Relaxed structures: Hf3ZrC4

In Hf3ZrC4, every Zr atom was replaced by Ti, Nb or Ta. Each began in the structure of Hf3ZrC4, and the atoms and the lattice relaxed within its symmetry.

Hf3ZrC4 (P4/mmm), relaxed in WC (GPAW):
{"group": "P4/mmm", "cell": {"a": 3.277, "c": 9.266}, "sites": [["C", "1c", 0.5, 0.5, 0], ["C", "1d", 0.5, 0.5, 0.5], ["C", "2g", 0, 0, 0.2488], ["Hf", "1a", 0, 0, 0], ["Hf", "2h", 0.5, 0.5, 0.2492], ["Zr", "1b", 0, 0, 0.5]]}

Hf3ZrC4 (P4/mmm), relaxed in MS1 (VASP):
{"group": "P4/mmm", "cell": {"a": 3.285, "c": 9.29}, "sites": [["C", "1c", 0.5, 0.5, 0], ["C", "1d", 0.5, 0.5, 0.5], ["C", "2g", 0, 0, 0.2477], ["Hf", "1a", 0, 0, 0], ["Hf", "2h", 0.5, 0.5, 0.2484], ["Zr", "1b", 0, 0, 0.5]]}

Hf3ZrC4 (P4/mmm), relaxed in SCAN (VASP):
{"group": "P4/mmm", "cell": {"a": 3.279, "c": 9.27}, "sites": [["C", "1c", 0.5, 0.5, 0], ["C", "1d", 0.5, 0.5, 0.5], ["C", "2g", 0, 0, 0.2474], ["Hf", "1a", 0, 0, 0], ["Hf", "2h", 0.5, 0.5, 0.2484], ["Zr", "1b", 0, 0, 0.5]]}

Hf3TiC4 (P4/mmm), relaxed in r2SCAN (our DFT code):
{"group": "P4/mmm", "cell": {"a": 3.239, "c": 9.124}, "sites": [["C", "1c", 0.5, 0.5, 0], ["C", "1d", 0.5, 0.5, 0.5], ["C", "2g", 0, 0, 0.2574], ["Hf", "1a", 0, 0, 0], ["Hf", "2h", 0.5, 0.5, 0.2562], ["Ti", "1b", 0, 0, 0.5]]}

Hf3TiC4 (P4/mmm), relaxed in WC (GPAW):
{"group": "P4/mmm", "cell": {"a": 3.226, "c": 9.087}, "sites": [["C", "1c", 0.5, 0.5, 0], ["C", "1d", 0.5, 0.5, 0.5], ["C", "2g", 0, 0, 0.2574], ["Hf", "1a", 0, 0, 0], ["Hf", "2h", 0.5, 0.5, 0.2557], ["Ti", "1b", 0, 0, 0.5]]}

Hf3TiC4 (P4/mmm), relaxed in SCAN (VASP):
{"group": "P4/mmm", "cell": {"a": 3.223, "c": 9.084}, "sites": [["C", "1c", 0.5, 0.5, 0], ["C", "1d", 0.5, 0.5, 0.5], ["C", "2g", 0, 0, 0.2567], ["Hf", "1a", 0, 0, 0], ["Hf", "2h", 0.5, 0.5, 0.2557], ["Ti", "1b", 0, 0, 0.5]]}

Hf3TiC4 (P4/mmm), relaxed in HSE06 (our DFT code):
{"group": "P4/mmm", "cell": {"a": 3.238, "c": 9.105}, "sites": [["C", "1c", 0.5, 0.5, 0], ["C", "1d", 0.5, 0.5, 0.5], ["C", "2g", 0, 0, 0.2583], ["Hf", "1a", 0, 0, 0], ["Hf", "2h", 0.5, 0.5, 0.2562], ["Ti", "1b", 0, 0, 0.5]]}

Hf3NbC4 (P4/mmm), relaxed in PBEsol (our DFT code):
{"group": "P4/mmm", "cell": {"a": 3.23, "c": 9.117}, "sites": [["C", "1c", 0.5, 0.5, 0], ["C", "1d", 0.5, 0.5, 0.5], ["C", "2g", 0, 0, 0.255], ["Hf", "1a", 0, 0, 0], ["Hf", "2h", 0.5, 0.5, 0.2517], ["Nb", "1b", 0, 0, 0.5]]}

Hf3NbC4 (P4/mmm), relaxed in WC (GPAW):
{"group": "P4/mmm", "cell": {"a": 3.239, "c": 9.14}, "sites": [["C", "1c", 0.5, 0.5, 0], ["C", "1d", 0.5, 0.5, 0.5], ["C", "2g", 0, 0, 0.2555], ["Hf", "1a", 0, 0, 0], ["Hf", "2h", 0.5, 0.5, 0.2519], ["Nb", "1b", 0, 0, 0.5]]}

Hf3NbC4 (P4/mmm), relaxed in SCAN (VASP):
{"group": "P4/mmm", "cell": {"a": 3.241, "c": 9.148}, "sites": [["C", "1c", 0.5, 0.5, 0], ["C", "1d", 0.5, 0.5, 0.5], ["C", "2g", 0, 0, 0.2534], ["Hf", "1a", 0, 0, 0], ["Hf", "2h", 0.5, 0.5, 0.2509], ["Nb", "1b", 0, 0, 0.5]]}

Hf3NbC4 (P4/mmm), relaxed in HSE06 (our DFT code):
{"group": "P4/mmm", "cell": {"a": 3.248, "c": 9.166}, "sites": [["C", "1c", 0.5, 0.5, 0], ["C", "1d", 0.5, 0.5, 0.5], ["C", "2g", 0, 0, 0.2563], ["Hf", "1a", 0, 0, 0], ["Hf", "2h", 0.5, 0.5, 0.2523], ["Nb", "1b", 0, 0, 0.5]]}

Hf3TaC4 (P4/mmm), relaxed in r2SCAN (our DFT code):
{"group": "P4/mmm", "cell": {"a": 3.249, "c": 9.168}, "sites": [["C", "1c", 0.5, 0.5, 0], ["C", "1d", 0.5, 0.5, 0.5], ["C", "2g", 0, 0, 0.2564], ["Hf", "1a", 0, 0, 0], ["Hf", "2h", 0.5, 0.5, 0.2515], ["Ta", "1b", 0, 0, 0.5]]}

Hf3TaC4 (P4/mmm), relaxed in WC (GPAW):
{"group": "P4/mmm", "cell": {"a": 3.237, "c": 9.138}, "sites": [["C", "1c", 0.5, 0.5, 0], ["C", "1d", 0.5, 0.5, 0.5], ["C", "2g", 0, 0, 0.2562], ["Hf", "1a", 0, 0, 0], ["Hf", "2h", 0.5, 0.5, 0.2514], ["Ta", "1b", 0, 0, 0.5]]}

Hf3TaC4 (P4/mmm), relaxed in MS1 (VASP):
{"group": "P4/mmm", "cell": {"a": 3.238, "c": 9.14}, "sites": [["C", "1c", 0.5, 0.5, 0], ["C", "1d", 0.5, 0.5, 0.5], ["C", "2g", 0, 0, 0.256], ["Hf", "1a", 0, 0, 0], ["Hf", "2h", 0.5, 0.5, 0.2514], ["Ta", "1b", 0, 0, 0.5]]}

Hf3TaC4 (P4/mmm), relaxed in SCAN (VASP):
{"group": "P4/mmm", "cell": {"a": 3.231, "c": 9.119}, "sites": [["C", "1c", 0.5, 0.5, 0], ["C", "1d", 0.5, 0.5, 0.5], ["C", "2g", 0, 0, 0.256], ["Hf", "1a", 0, 0, 0], ["Hf", "2h", 0.5, 0.5, 0.2512], ["Ta", "1b", 0, 0, 0.5]]}

Hf3TaC4 (P4/mmm), relaxed in HSE06 (our DFT code):
{"group": "P4/mmm", "cell": {"a": 3.245, "c": 9.166}, "sites": [["C", "1c", 0.5, 0.5, 0], ["C", "1d", 0.5, 0.5, 0.5], ["C", "2g", 0, 0, 0.2573], ["Hf", "1a", 0, 0, 0], ["Hf", "2h", 0.5, 0.5, 0.2516], ["Ta", "1b", 0, 0, 0.5]]}

Hf3NbC4 (P4/mmm), held on the lattice of Hf3ZrC4, relaxed in r2SCAN (our DFT code):
{"group": "P4/mmm", "cell": {"a": 3.294, "c": 9.315}, "sites": [["C", "1c", 0.5, 0.5, 0], ["C", "1d", 0.5, 0.5, 0.5], ["C", "2g", 0, 0, 0.2555], ["Hf", "1a", 0, 0, 0], ["Hf", "2h", 0.5, 0.5, 0.2522], ["Nb", "1b", 0, 0, 0.5]]}

Hf3NbC4 (P4/mmm), held on the lattice of Hf3ZrC4, relaxed in PBEsol (our DFT code):
{"group": "P4/mmm", "cell": {"a": 3.269, "c": 9.244}, "sites": [["C", "1c", 0.5, 0.5, 0], ["C", "1d", 0.5, 0.5, 0.5], ["C", "2g", 0, 0, 0.2554], ["Hf", "1a", 0, 0, 0], ["Hf", "2h", 0.5, 0.5, 0.2521], ["Nb", "1b", 0, 0, 0.5]]}

Hf3NbC4 (P4/mmm), held on the lattice of Hf3ZrC4, relaxed in WC (GPAW):
{"group": "P4/mmm", "cell": {"a": 3.277, "c": 9.266}, "sites": [["C", "1c", 0.5, 0.5, 0], ["C", "1d", 0.5, 0.5, 0.5], ["C", "2g", 0, 0, 0.2559], ["Hf", "1a", 0, 0, 0], ["Hf", "2h", 0.5, 0.5, 0.2523], ["Nb", "1b", 0, 0, 0.5]]}

Hf3NbC4 (P4/mmm), held on the lattice of Hf3ZrC4, relaxed in SCAN (VASP):
{"group": "P4/mmm", "cell": {"a": 3.279, "c": 9.27}, "sites": [["C", "1c", 0.5, 0.5, 0], ["C", "1d", 0.5, 0.5, 0.5], ["C", "2g", 0, 0, 0.2536], ["Hf", "1a", 0, 0, 0], ["Hf", "2h", 0.5, 0.5, 0.251], ["Nb", "1b", 0, 0, 0.5]]}

Hf3NbC4 (P4/mmm), held on the lattice of Hf3ZrC4, relaxed in HSE06 (our DFT code):
{"group": "P4/mmm", "cell": {"a": 3.292, "c": 9.3}, "sites": [["C", "1c", 0.5, 0.5, 0], ["C", "1d", 0.5, 0.5, 0.5], ["C", "2g", 0, 0, 0.2569], ["Hf", "1a", 0, 0, 0], ["Hf", "2h", 0.5, 0.5, 0.2529], ["Nb", "1b", 0, 0, 0.5]]}
